Relaxed structures: ScCu2Si

Films of ScCu2Si with (001) faces were cut to different thicknesses. Each has the bulk's composition, and bare surfaces. Indices refer to the conventional cell of the ordered crystal (Cmcm). The in-plane lattice was held at the bulk's, and all atoms relaxed.

ScCu2Si (Cmcm), relaxed in PBEsol:
{"group": "Cmcm", "cell": {"a": 3.83, "b": 9.407, "c": 6.317}, "sites": [["Cu", "8f", 0, 0.3678, 0.5547], ["Sc", "4c", 0, 0.074, 0.75], ["Si", "4c", 0, 0.2134, 0.25]]}

The (001) surface of ScCu2Si (Cmcm), 6.3 Å film, relaxed in r2SCAN:
8
Lattice="3.845 0 0 -1.9225 4.7374 0 0 0 18.6251" pbc="T T F"
Cu 0 3.329 6.592
Si 1.923 2.635 7.544
Sc 0 0.64 7.802
Cu 0 3.447 9.022
Cu 1.923 1.29 9.603
Sc 1.923 4.097 10.823
Si 0 2.103 11.081
Cu 1.923 1.409 12.033

The (001) surface of ScCu2Si (Cmcm), 6.3 Å film, relaxed in PBEsol:
8
Lattice="3.8301 0 0 -1.915 4.7034 0 0 0 18.6251" pbc="T T F"
Cu 0 3.347 6.61
Si 1.915 2.621 7.569
Sc 0 0.638 7.802
Cu 0 3.431 9.029
Cu 1.915 1.272 9.596
Sc 1.915 4.066 10.823
Si 0 2.082 11.056
Cu 1.915 1.357 12.015

The (001) surface of ScCu2Si (Cmcm), 9.5 Å film, relaxed in r2SCAN:
12
Lattice="3.845 0 0 -1.9225 4.7374 0 0 0 21.7834" pbc="T T F"
Cu 0 3.337 6.573
Si 1.923 2.719 7.609
Sc 0 0.713 7.858
Cu 0 3.546 8.983
Cu 1.923 1.316 9.641
Si 0 2.026 10.892
Sc 1.923 4.047 10.892
Cu 1.923 1.316 12.142
Cu 0 3.546 12.801
Sc 0 0.713 13.925
Si 1.923 2.719 14.175
Cu 0 3.337 15.21

The (001) surface of ScCu2Si (Cmcm), 9.5 Å film, relaxed in PBEsol:
12
Lattice="3.8301 0 0 -1.915 4.7034 0 0 0 21.7834" pbc="T T F"
Cu 0 3.351 6.608
Si 1.915 2.702 7.661
Sc 0 0.706 7.861
Cu 0 3.52 9.007
Cu 1.915 1.282 9.65
Si 0 1.998 10.892
Sc 1.915 4.006 10.892
Cu 1.915 1.282 12.134
Cu 0 3.52 12.776
Sc 0 0.706 13.922
Si 1.915 2.702 14.123
Cu 0 3.351 15.175

The (001) surface of ScCu2Si (Cmcm), 12.6 Å film, relaxed in r2SCAN:
16
Lattice="3.845 0 0 -1.9225 4.7374 0 0 0 24.9416" pbc="T T F"
Cu 0 3.272 6.574
Si 1.923 2.619 7.575
Sc 0 0.615 7.832
Cu 0 3.466 8.988
Cu 1.923 1.264 9.628
Si 0 1.982 10.916
Sc 1.923 4.009 10.914
Cu 1.923 1.25 12.115
Cu 0 3.487 12.827
Sc 0 0.728 14.027
Si 1.923 2.755 14.026
Cu 0 3.473 15.313
Cu 1.923 1.272 15.954
Sc 1.923 4.122 17.11
Si 0 2.119 17.367
Cu 1.923 1.465 18.368

The (001) surface of ScCu2Si (Cmcm), 12.6 Å film, relaxed in PBEsol:
16
Lattice="3.8301 0 0 -1.915 4.7034 0 0 0 24.9416" pbc="T T F"
Cu 0 3.311 6.616
Si 1.915 2.625 7.637
Sc 0 0.634 7.844
Cu 0 3.458 9.02
Cu 1.915 1.246 9.649
Si 0 1.971 10.926
Sc 1.915 3.982 10.915
Cu 1.915 1.233 12.125
Cu 0 3.471 12.817
Sc 0 0.721 14.027
Si 1.915 2.732 14.015
Cu 0 3.457 15.293
Cu 1.915 1.246 15.921
Sc 1.915 4.069 17.097
Si 0 2.078 17.305
Cu 1.915 1.393 18.325
